Rb3MnF6 (I4/mmm)

Rb3MnF6 was derived from Rb3FeF6 (I4/mmm) by replacing Fe by Mn.

Method
VASP relaxed the cell in PBEsol, with PBE PAW potentials (F, Mn_pv, Rb_sv), a 520 eV cutoff, Gaussian smearing of 0.1 eV. A copy was also relaxed with the machine-learned potential PET-OMat-S.

Computing times, on virtual CPUs of a shared server
Method | k-points | One run
PBEsol (VASP) | 7×7×7 | 3.1 min on 8 CPUs
PET-OMat-S | n/a | under 1 s on 1 CPU
One run is the wall time to compute the 10-atom cell from scratch, at fixed geometry with those k-points, plus any analysis of its bands, orbitals and charges, which differs between methods.

A machine-learned potential finds that this structure, once disturbed, distorts and gains at least 47 meV per atom. The formation energy's elemental references include antiferromagnetic fcc Mn. The spins were started parallel, and another order may lie lower.

Structure
The crystal is tetragonal (I4/mmm). Its primitive cell in POSCAR format:
Rb3MnF6
1.0
-3.0869 3.0869 4.9004
3.0869 -3.0869 4.9004
3.0869 3.0869 -4.9004
F Mn Rb
6 1 3
Direct
0 0.2977 0.2977
0 0.7023 0.7023
0.2977 0 0.2977
0.7023 0 0.7023
0.2269 0.2269 0
0.7731 0.7731 0
0 0 0
0.75 0.25 0.5
0.25 0.75 0.5
0.5 0.5 0

Mn has 6 F at 1.84 to 2.22 Å.

Stability
At 0 K, PET-OMat-S finds it unstable, with imaginary vibration at the zone centre (down to 96i cm⁻¹).

Properties
Method | Band gap (eV) | Formation energy (eV/atom) | Spin moment per atom (μB) | Volume per atom (Å³)
PBEsol | 0.97 | −2.645 | 0.40 | 18.68
PET-OMat-S | n/a | n/a | n/a | 20.05

In PBEsol the valence edge is mainly Mn d and F p; the conduction edge is mainly Mn d and F p.